Tetragonal SrIrRhB2 from first principles

SrIrRhB2 was built from SrIrCoB2 (I-4m2) by replacing Co by Rh.

We optimised the atoms and lattice with plane-wave r2SCAN in our DFT code, keeping the symmetry. We then ran RPA@r2SCAN (VASP) on the result. For comparison we relaxed it with the hybrid HSE06 (our DFT code) and PBEsol (our DFT code).

Computing times, on virtual CPUs of a shared Intel Xeon server
Method | k-points | One run
r2SCAN (our DFT code) | 10×10×10 | 3.4 min on 1 CPU
PBEsol (our DFT code) | 10×10×10 | 2.1 min on 1 CPU
r2SCAN+rVV10 (our DFT code) | 10×10×10 | 2.2 min on 1 CPU
HSE06 (our DFT code) | 8×8×8 | 4 min on 4 CPUs
HSE12s (our DFT code) | 8×8×8 | 2.9 min on 4 CPUs
RPA@r2SCAN (VASP) | n/a | not given
One run is the wall time to compute the 5-atom cell from scratch, at fixed geometry with those k-points, plus any analysis of its bands, orbitals and charges, which differs between methods. The RPA's time for a cell covers about twenty starts of its program, on the primitive cell and several k-meshes, which count as one run.

The RPA's numerical error is about 5 meV per atom in a crystal with a clear gap and 15 in one without, or at times three times that, so it doesn't resolve smaller differences. HSE06 tends to make a metal's bands too wide and its moments too large, so a GGA is often nearer to measurement. The density of states is a broadened average over interpolated bands, and can be 20% or more from the value at the Fermi level itself.

Formation energy (eV/atom): r2SCAN gives −0.637, HSE06 gives −0.672, PBEsol gives −0.542, RPA@r2SCAN gives −0.530
Volume per atom (Å³): r2SCAN gives 16.18, HSE06 gives 16.12, PBEsol gives 15.76
Bulk modulus (GPa): PBEsol gives 103
Density of states at E_F (states/eV per atom): r2SCAN gives 0.12, HSE06 gives 0.05, PBEsol gives 0.15
Shear modulus (GPa): PBEsol gives 72
Debye temperature from elasticity (K): PBEsol gives 381
Highest phonon at Γ (cm⁻¹): r2SCAN gives 563, HSE06 gives 571, PBEsol gives 572

It has no band gap in r2SCAN. It has none in HSE06 or HSE12s either. The machine-learned potential MACE-MPA-0 disagrees on the shear modulus, giving 48 GPa.

At 0 K, r2SCAN finds no imaginary vibration at the zone centre.

The crystal is tetragonal (I-4m2). Its primitive cell in extended XYZ format, in Å:
5
Lattice="0 -3.9052 0 -3.9052 0 0 1.9526 -1.9526 -5.3045" pbc="T T T"
B -1.953 -1.953 -1.858
B 0 -3.905 -3.447
Rh 0 -1.953 -2.652
Sr 0 0 0
Ir -1.953 -3.905 -2.652